Crystal record: Cd3Zn2S3Te2 (Cm)

The starting structure is that of CdS (F-43m), with 2/5 of the Cd replaced by Zn and 2/5 of the S replaced by Te in one ordered arrangement.

We optimised the atoms and lattice with plane-wave HSE06 in our DFT code, keeping the symmetry. For comparison we relaxed it with r2SCAN (our DFT code).

Computing times, on virtual CPUs of a shared AMD EPYC server
Method | k-points | One run
HSE06 (our DFT code) | 6×6×6 | 2 min on 8 CPUs
r2SCAN (our DFT code) | 6×6×6 | 2.2 min on 2 CPUs
r2SCAN+D3(BJ)-ATM+SOC (our DFT code) | 6×6×6 | 2.7 min on 4 CPUs
HISS (our DFT code) | 3×3×3 | 59 s on 2 CPUs
One run is the wall time to compute the 10-atom cell from scratch, at fixed geometry with those k-points, plus any analysis of its bands, orbitals and charges, which differs between methods.

Spin-orbit coupling is left out of the properties listed below, though the crystal holds Te. The formation energy's elemental references include the S8 molecule.

The crystal is monoclinic (Cm). Its primitive cell in JSON:
{"lattice_angstrom": [[0.0, -4.2189, 0.0], [7.012, 2.1095, 0.0071], [1.9215, -2.1095, 9.0021]], "species": ["S", "S", "S", "Zn", "Zn", "Cd", "Cd", "Cd", "Te", "Te"], "fractional": [[0.3637, 0.1702, 0.4427], [0.1532, 0.3369, 0.0306], [0.9359, 0.5482, 0.6763], [0.009, 0.0145, 0.9965], [0.3832, 0.5709, 0.8045], [0.8213, 0.2275, 0.5848], [0.6011, 0.3824, 0.1802], [0.186, 0.8084, 0.4364], [0.7524, 0.7549, 0.2501], [0.5442, 0.9361, 0.8478]]}

Method | Band gap (eV) | Formation energy (eV/atom) | Volume per atom (Å³) | Harmonic-mean electron mass (m_e)
HSE06 | 1.46 | −0.716 | 26.63 | n/a
r2SCAN | 1.04 | −0.719 | 26.38 | 0.130

In HSE06 the gap is direct. vdW-DF2 typically makes a semiconductor's gap 1.0 eV too narrow. VdW-DF2 in the program VASP disagrees on the band gap, giving 0.36 eV. PBEsol in our DFT code disagrees on the band gap, giving 0.54 eV.

At 0 K, PBEsol in our DFT code finds no imaginary vibration at the zone centre.